Relaxed structures: SbVS4

Sheets with different numbers of (100) layers were taken from layered SbVS4, stacked as in the bulk. Indices refer to the conventional cell of the ordered crystal (P2/m). Each sheet stands free in vacuum, and its atoms and in-plane lattice relaxed.

SbVS4 (P2/m), relaxed in r2SCAN+D3(BJ) (VASP):
{"group": "P2/m", "cell": {"a": 6.152, "b": 3.471, "c": 6.275, "beta": 109.7}, "sites": [["S", "2m", 0.2565, 0, 0.7175], ["S", "2n", 0.2661, 0.5, 0.2691], ["Sb", "1e", 0.5, 0.5, 0], ["V", "1g", 0.5, 0, 0.5]]}

SbVS4 (P2/m), relaxed in rev-vdW-DF2 (VASP):
{"group": "P2/m", "cell": {"a": 6.142, "b": 3.469, "c": 6.332, "beta": 110.05}, "sites": [["S", "2m", 0.2516, 0, 0.7105], ["S", "2n", 0.2624, 0.5, 0.2693], ["Sb", "1e", 0.5, 0.5, 0], ["V", "1g", 0.5, 0, 0.5]]}

A sheet of SbVS4 (P2/m), 1 layer, relaxed in r2SCAN+D3(BJ) (VASP):
6
Lattice="6.2691 0 0 0 3.4748 0 0 0 15.8671" pbc="T T F"
S 2.306 0 6.515
S 5.139 1.737 6.579
V 4.174 0 7.934
Sb 1.04 1.737 7.934
S 3.209 1.737 9.288
S 6.043 0 9.352

A sheet of SbVS4 (P2/m), 1 layer, relaxed in rev-vdW-DF2 (VASP):
6
Lattice="6.3136 0 0 0 3.468 0 0 0 15.8671" pbc="T T F"
S 2.351 0 6.494
S 5.165 1.734 6.567
V 4.204 0 7.934
Sb 1.047 1.734 7.934
S 3.243 1.734 9.3
S 6.057 0 9.373

A sheet of SbVS4 (P2/m), 2 layers, relaxed in r2SCAN+D3(BJ) (VASP):
12
Lattice="6.2802 0 0 0 3.4734 0 0 0 21.6389" pbc="T T F"
S 2.317 0 6.482
S 5.128 1.737 6.573
Sb 1.056 1.737 7.848
V 4.21 0 7.991
S 6.06 0 9.318
S 3.2 1.737 9.276
S 4.386 0 12.321
S 0.966 1.737 12.363
V 6.236 0 13.648
Sb 3.11 1.737 13.79
S 5.319 1.737 15.066
S 1.849 0 15.157

A sheet of SbVS4 (P2/m), 2 layers, relaxed in rev-vdW-DF2 (VASP):
12
Lattice="6.3448 0 0 0 3.467 0 0 0 21.6389" pbc="T T F"
S 2.363 0 6.471
S 5.136 1.733 6.594
Sb 1.063 1.733 7.823
V 4.255 0 8.055
S 3.216 1.733 9.315
S 6.082 0 9.362
S 4.472 0 12.277
S 0.993 1.733 12.324
V 6.299 0 13.584
Sb 3.146 1.733 13.815
S 5.417 1.733 15.045
S 1.846 0 15.168

A sheet of SbVS4 (P2/m), 3 layers, relaxed in r2SCAN+D3(BJ) (VASP):
18
Lattice="6.2792 0 0 0 3.4734 0 0 0 27.4108" pbc="T T F"
S 2.317 0 6.472
S 5.125 1.737 6.568
Sb 1.058 1.737 7.834
V 4.213 0 7.992
S 6.061 0 9.31
S 3.198 1.737 9.27
S 4.393 0 12.296
S 0.948 1.737 12.352
V 6.264 0 13.705
Sb 3.124 1.737 13.705
S 1.855 0 15.115
S 5.3 1.737 15.059
S 0.187 0 18.101
S 3.05 1.737 18.141
V 2.034 0 19.418
Sb 5.19 1.737 19.576
S 1.123 1.737 20.843
S 3.931 0 20.938

A sheet of SbVS4 (P2/m), 3 layers, relaxed in rev-vdW-DF2 (VASP):
18
Lattice="6.3402 0 0 0 3.4681 0 0 0 27.4108" pbc="T T F"
S 2.372 0 6.469
S 5.141 1.734 6.596
Sb 1.073 1.734 7.821
V 4.264 0 8.059
S 3.221 1.734 9.317
S 6.088 0 9.362
S 4.468 0 12.274
S 0.946 1.734 12.336
V 6.324 0 13.705
Sb 3.154 1.734 13.705
S 1.841 0 15.137
S 5.362 1.734 15.075
S 0.22 0 18.049
S 3.087 1.734 18.094
V 2.045 0 19.351
Sb 5.236 1.734 19.59
S 1.168 1.734 20.815
S 3.937 0 20.941
